Crystal record: WNb3S7Te (Pm)

This crystal was built from WMo3S7Te (Pm; itself made from MoS2 by substitution) by replacing Mo by Nb.

Method
VASP relaxed the cell in r2SCAN+rVV10, with PBE PAW potentials (S, Nb_sv, Te, W_sv), a 450 eV cutoff, Gaussian smearing of 0.1 eV. That geometry also served for the hybrid HSE06 (VASP). A copy was also relaxed with rev-vdW-DF2 (VASP).

Computing times, on virtual CPUs of a shared Intel Xeon server
Method | k-points | One run
r2SCAN+rVV10 (VASP) | 6×10×3 | 3.4 min on 16 CPUs
rev-vdW-DF2 (VASP) | 6×10×3 | 2.8 min on 8 CPUs
HSE06 (VASP) | 6×10×4 | 2.5 h on 16 CPUs
One run is the wall time to compute the 12-atom cell from scratch, at fixed geometry with those k-points, plus any analysis of its bands, orbitals and charges, which differs between methods. HSE06 (VASP) takes its exact exchange from every second k-point along each axis.

The formation energy's elemental references include the S8 molecule. HSE06 tends to make a metal's bands too wide and its moments too large, so a GGA is often nearer to measurement. The density of states is a broadened average over interpolated bands, and can be 20% or more from the value at the Fermi level itself.

Properties
Method | Formation energy (eV/atom) | Volume per atom (Å³) | Density of states within 0.4 eV of E_F (states/eV per atom)
r2SCAN+rVV10 | −1.094 | 20.32 | 0.54
HSE06 | n/a | n/a | 0.37
rev-vdW-DF2 | −1.040 | 19.99 | 0.64

It has no band gap in r2SCAN+rVV10, and the states at the Fermi level are mainly Nb d. It has none in HSE06 either. The tight-binding model GFN1-xTB has no result, as it relaxes the crystal to another structure.

Structure
The crystal is monoclinic, Pm (No. 6), with a = 5.787 Å, b = 3.346 Å, c = 12.594 Å, β = 90.3°. Its sites are S 1b (0.828, 1/2, 0.3749), 1b (0.169, 1/2, 0.6196), 1b (0.172, 1/2, 0.8692), 1a (0.336, 0, 0.3868), 1a (0.666, 0, 0.6224), 1a (0.333, 0, 0.1383), 1a (0.669, 0, 0.8651); Nb 1b (0.844, 1/2, 0.7437), 1b (0.181, 1/2, 0.2630), 1a (0.328, 0, 0.7442); Te 1b (0.825, 1/2, 0.1108); W 1a (0.649, 0, 0.2620).